Relaxed structures: W2Te3S

In a sheet of W2Te3S, a fraction x of the W atoms was replaced by Nb. Every composition used one cell of 12 atoms with 4 of these sites, and the atoms and the in-plane lattice relaxed.

A sheet of W2Te3S, relaxed in r2SCAN (VASP):
12
Lattice="6.9054 0.0041 0 -3.445 5.9716 0 0 0 16.863" pbc="T T F"
Te 1.729 4.977 6.508
Te 0.012 1.992 6.624
Te -1.714 4.985 6.624
S 3.446 1.988 7.007
W 3.513 0.037 8.433
W 1.791 3.023 8.433
W 5.122 2.955 8.434
W 3.399 5.94 8.432
S 1.723 4.974 9.858
Te 0.008 1.999 10.242
Te -1.71 4.978 10.242
Te 3.452 1.991 10.358

A sheet of W2Te3S, relaxed in PBEsol (GPAW):
12
Lattice="6.7806 0.002 0 -3.3846 5.8669 0 0 0 16.863" pbc="T T F"
Te 1.697 4.889 6.507
Te 0.012 1.956 6.608
Te -1.686 4.898 6.608
S 3.383 1.951 6.986
W 3.444 0.032 8.433
W 5.034 2.904 8.428
W 1.752 2.966 8.433
W 3.342 5.837 8.437
S 1.69 4.885 9.88
Te 0.007 1.965 10.258
Te -1.68 4.889 10.258
Te 3.389 1.955 10.358

A sheet of NbW3Te6S2, relaxed in r2SCAN (VASP):
12
Lattice="6.9699 0.0019 0 -3.4791 6.0308 0 0 0 16.8932" pbc="T T F"
Te 1.733 5.019 6.468
Te 0.011 2.043 6.65
Te -1.705 5.018 6.65
S 3.462 1.997 7.009
W 3.604 0.046 8.447
W 5.115 2.951 8.446
W 1.844 3.097 8.447
Nb 3.384 5.971 8.452
S 1.71 5.005 9.924
Te 0.017 2.052 10.244
Te -1.694 5.018 10.244
Te 3.473 2.003 10.378

A sheet of NbW3Te6S2, relaxed in PBEsol (GPAW):
12
Lattice="6.8253 -0.0086 0 -3.416 5.9214 0 0 0 16.8932" pbc="T T F"
Te 1.692 4.922 6.468
Te 0.005 2.002 6.627
Te -1.68 4.924 6.627
S 3.384 1.952 6.996
W 3.519 0.026 8.447
W 5.02 2.896 8.439
W 1.784 3.033 8.447
Nb 3.324 5.863 8.457
S 1.675 4.912 9.943
Te 0.01 2.01 10.267
Te -1.671 4.924 10.267
Te 3.395 1.959 10.373

A sheet of NbWTe3S, relaxed in r2SCAN (VASP):
12
Lattice="7.0754 0.0084 0 -3.5263 6.1125 0 0 0 16.9002" pbc="T T F"
Te 1.754 5.085 6.497
Te 0.046 2.061 6.651
Te -1.719 5.121 6.651
S 3.492 2.014 7.03
Nb 5.2 3 8.444
W 3.643 0.065 8.45
W 1.88 3.121 8.45
Nb 3.437 6.056 8.456
S 1.728 5.071 9.87
Te 0.044 2.065 10.249
Te -1.717 5.117 10.249
Te 3.517 2.029 10.403

A sheet of Nb3WTe6S2, relaxed in r2SCAN (VASP):
12
Lattice="7.1623 -0.0039 0 -3.5803 6.2062 0 0 0 16.9091" pbc="T T F"
Te 1.793 5.17 6.447
Te -0.026 2.094 6.685
Te -1.781 5.136 6.685
S 3.585 2.068 7.034
Nb 3.718 0.07 8.454
W 5.234 3.019 8.456
Nb 1.922 3.184 8.454
Nb 3.46 6.132 8.466
S 1.779 5.162 9.893
Te -0.009 2.098 10.224
Te -1.769 5.149 10.224
Te 3.59 2.071 10.434

A sheet of Nb3WTe6S2, relaxed in PBEsol (GPAW):
12
Lattice="6.9973 -0.0069 0 -3.5005 6.0679 0 0 0 16.9091" pbc="T T F"
Te 1.746 5.051 6.441
Te -0.024 2.045 6.658
Te -1.743 5.023 6.658
S 3.502 2.02 7.027
W 5.137 2.963 8.446
Nb 3.624 0.048 8.455
Nb 1.856 3.113 8.455
Nb 3.387 5.998 8.472
S 1.741 5.048 9.923
Te -0.009 2.043 10.249
Te -1.736 5.038 10.249
Te 3.502 2.021 10.421

A sheet of Nb2Te3S, relaxed in r2SCAN (VASP):
12
Lattice="7.2422 0.0132 0 -3.6053 6.2495 0 0 0 16.9161" pbc="T T F"
Te 1.821 5.215 6.463
Te 0.021 2.093 6.669
Te -1.783 5.22 6.669
S 3.603 2.079 7.041
Nb 5.316 3.067 8.439
Nb 3.742 0.076 8.458
Nb 1.94 3.201 8.458
Nb 3.513 6.191 8.477
S 1.8 5.203 9.875
Te 0.02 2.096 10.247
Te -1.781 5.217 10.247
Te 3.624 2.09 10.453

A sheet of Nb2Te3S, relaxed in PBEsol (GPAW):
12
Lattice="7.06 0.003 0 -3.5232 6.1073 0 0 0 16.9161" pbc="T T F"
Te 1.764 5.087 6.469
Te 0.008 2.045 6.636
Te -1.749 5.091 6.636
S 3.518 2.029 7.031
Nb 5.202 3.001 8.441
Nb 3.632 0.061 8.458
Nb 1.871 3.114 8.458
Nb 3.44 6.055 8.475
S 1.756 5.083 9.885
Te 0.013 2.037 10.28
Te -1.753 5.099 10.28
Te 3.525 2.034 10.447
